Relaxed structures: CsKBa2Sb2

In CsKBa2Sb2, every Cs atom was replaced by Rb, Ag or Au. Each began in the structure of CsKBa2Sb2, and the atoms and the lattice relaxed within its symmetry.

CsKBa2Sb2 (P-6m2), relaxed in r2SCAN:
{"group": "P-6m2", "cell": {"a": 6.121, "c": 15.112}, "sites": [["Ba", "1c", "1/3", "2/3", 0], ["Ba", "1d", "1/3", "2/3", 0.5], ["Ba", "2i", "2/3", "1/3", 0.2557], ["Cs", "2g", 0, 0, 0.1282], ["K", "2g", 0, 0, 0.3783], ["Sb", "1e", "2/3", "1/3", 0], ["Sb", "1f", "2/3", "1/3", 0.5], ["Sb", "2h", "1/3", "2/3", 0.2571]]}

CsKBa2Sb2 (P-6m2), relaxed in PBEsol:
{"group": "P-6m2", "cell": {"a": 6.027, "c": 14.782}, "sites": [["Ba", "1c", "1/3", "2/3", 0], ["Ba", "1d", "1/3", "2/3", 0.5], ["Ba", "2i", "2/3", "1/3", 0.254], ["Cs", "2g", 0, 0, 0.1277], ["K", "2g", 0, 0, 0.3781], ["Sb", "1e", "2/3", "1/3", 0], ["Sb", "1f", "2/3", "1/3", 0.5], ["Sb", "2h", "1/3", "2/3", 0.2562]]}

RbKBa2Sb2 (P-6m2), relaxed in PBEsol:
{"group": "P-6m2", "cell": {"a": 5.986, "c": 14.696}, "sites": [["Ba", "1c", "1/3", "2/3", 0], ["Ba", "1d", "1/3", "2/3", 0.5], ["Ba", "2i", "2/3", "1/3", 0.252], ["K", "2g", 0, 0, 0.3765], ["Rb", "2g", 0, 0, 0.1265], ["Sb", "1e", "2/3", "1/3", 0], ["Sb", "1f", "2/3", "1/3", 0.5], ["Sb", "2h", "1/3", "2/3", 0.2527]]}

KAgBa2Sb2 (P-6m2), unstable to distortion according to a learned potential, relaxed in PBEsol:
{"group": "P-6m2", "cell": {"a": 5.809, "c": 14.065}, "sites": [["Ag", "2g", 0, 0, 0.0979], ["Ba", "1c", "1/3", "2/3", 0], ["Ba", "1d", "1/3", "2/3", 0.5], ["Ba", "2i", "2/3", "1/3", 0.2402], ["K", "2g", 0, 0, 0.3601], ["Sb", "1e", "2/3", "1/3", 0], ["Sb", "1f", "2/3", "1/3", 0.5], ["Sb", "2h", "1/3", "2/3", 0.2444]]}

KAuBa2Sb2 (P-6m2), unstable to distortion according to a learned potential, relaxed in PBEsol:
{"group": "P-6m2", "cell": {"a": 5.799, "c": 13.985}, "sites": [["Au", "2g", 0, 0, 0.0966], ["Ba", "1c", "1/3", "2/3", 0], ["Ba", "1d", "1/3", "2/3", 0.5], ["Ba", "2i", "2/3", "1/3", 0.2371], ["K", "2g", 0, 0, 0.3566], ["Sb", "1e", "2/3", "1/3", 0], ["Sb", "1f", "2/3", "1/3", 0.5], ["Sb", "2h", "1/3", "2/3", 0.2486]]}

RbKBa2Sb2 (P-6m2), held on the lattice of CsKBa2Sb2, relaxed in r2SCAN:
{"group": "P-6m2", "cell": {"a": 6.121, "c": 15.113}, "sites": [["Ba", "1c", "1/3", "2/3", 0], ["Ba", "1d", "1/3", "2/3", 0.5], ["Ba", "2i", "2/3", "1/3", 0.2528], ["K", "2g", 0, 0, 0.3765], ["Rb", "2g", 0, 0, 0.1265], ["Sb", "1e", "2/3", "1/3", 0], ["Sb", "1f", "2/3", "1/3", 0.5], ["Sb", "2h", "1/3", "2/3", 0.253]]}

RbKBa2Sb2 (P-6m2), held on the lattice of CsKBa2Sb2, relaxed in PBEsol:
{"group": "P-6m2", "cell": {"a": 6.027, "c": 14.782}, "sites": [["Ba", "1c", "1/3", "2/3", 0], ["Ba", "1d", "1/3", "2/3", 0.5], ["Ba", "2i", "2/3", "1/3", 0.2522], ["K", "2g", 0, 0, 0.3766], ["Rb", "2g", 0, 0, 0.1265], ["Sb", "1e", "2/3", "1/3", 0], ["Sb", "1f", "2/3", "1/3", 0.5], ["Sb", "2h", "1/3", "2/3", 0.2528]]}
